SnPt3Se8 (C2/m)

The starting structure is that of PtSe2 (P-3m1), with 1/4 of the Pt replaced by Sn in one ordered arrangement.

VASP relaxed the cell in PBE+D3(BJ), with PBE PAW potentials (Se, Sn_d, Pt), a 450 eV cutoff, Gaussian smearing of 0.1 eV.

Computing times, on virtual CPUs of a shared server
Method | k-points | One run
PBE+D3(BJ) (VASP) | 9×5×9 | 3.5 min on 8 CPUs
One run is the wall time to compute the 12-atom cell from scratch, at fixed geometry with those k-points, plus any analysis of its bands, orbitals and charges, which differs between methods.

The density of states is a broadened average over interpolated bands, and can be 20% or more from the value at the Fermi level itself.

Formation energy (eV/atom): PBE+D3(BJ) gives −0.378
Volume per atom (Å³): PBE+D3(BJ) gives 21.07
Density of states within 0.4 eV of E_F (states/eV per atom): PBE+D3(BJ) gives 0.22

It has no band gap in PBE+D3(BJ), and the states at the Fermi level are mainly Se p and Pt d.

The crystal is monoclinic (C2/m). Its primitive cell in POSCAR format:
SnPt3Se8
1.0
-3.8002 0 0
0 -6.5751 -0.0008
1.9001 3.2365 10.1192
Se Sn Pt
8 1 3
Direct
0.6888 0.0249 0.3777
0.0737 0.7608 0.1474
0.186 0.5186 0.3721
0.5683 0.2154 0.1366
0.4317 0.7846 0.8634
0.8139 0.4814 0.6279
0.9263 0.2392 0.8526
0.3112 0.9751 0.6223
0.5 0.5 0
0 0 0
0.749 0.7476 0.498
0.251 0.2524 0.502